Computed properties of InCu7O4 (C2/m)

The starting structure is that of Cu2O (Pn-3m), with 1/8 of the Cu replaced by In in one ordered arrangement.

How was it computed?
PBEsol: plane-wave DFT (our DFT code), gave the structure
HSE06: hybrid DFT (VASP), at the PBEsol geometry
MACE-MPA-0: machine-learned potential, relaxed for itself
r2SCAN: meta-GGA DFT (our DFT code), relaxed for itself

Computing times, on virtual CPUs of a shared Intel Xeon (Granite Rapids) server
Method | k-points | One run
PBEsol (our DFT code) | 6×6×3 | 2.1 min on 1 CPU
r2SCAN (our DFT code) | 6×6×3 | 1.7 min on 1 CPU
HSE06 (VASP) | 3×3×2 | not given
MACE-MPA-0 | n/a | under 1 s on 1 CPU
One run is the wall time to compute the 12-atom cell from scratch, at fixed geometry with those k-points, plus any analysis of its bands, orbitals and charges, which differs between methods.

In r2SCAN, the valence edge lies off the points of symmetry and was only roughly located, which at times puts the hole mass 10% or more off.

What does the calculation predict?
Band gap (eV): PBEsol gives 0.27, HSE06 gives 1.08, r2SCAN gives 0.51
Formation energy (eV/atom): PBEsol gives −0.395, MACE-MPA-0 gives −0.510, r2SCAN gives −0.494
Volume per atom (Å³): PBEsol gives 13.87, MACE-MPA-0 gives 14.44, r2SCAN gives 14.14
Bulk modulus (GPa): PBEsol gives 90, MACE-MPA-0 gives 66
Harmonic-mean electron mass (m_e): r2SCAN gives 0.195
Harmonic-mean hole mass (m_e): r2SCAN gives 1.50
Shear modulus (GPa): PBEsol gives 7, MACE-MPA-0 gives 8
Debye temperature from elasticity (K): PBEsol gives 151, MACE-MPA-0 gives 161

What is known of its stability?
At 0 K, PBEsol finds no imaginary vibration at the zone centre.

Where are the atoms?
data_InCu7O4
_symmetry_space_group_name_H-M 'C2/m'
_symmetry_Int_Tables_number 12
_cell_length_a 6.283
_cell_length_b 5.912
_cell_length_c 9.13
_cell_angle_alpha 90
_cell_angle_beta 100.98
_cell_angle_gamma 90
loop_
_atom_site_label
_atom_site_fract_x
_atom_site_fract_y
_atom_site_fract_z
O1 0.2232 0 0.6589
O2 0.2797 0 0.1076
Cu1 0 0 0.5
Cu2 0.2848 0.2563 0.2216
Cu3 0 0.5 0
Cu4 0 0 0
In1 0 0.5 0.5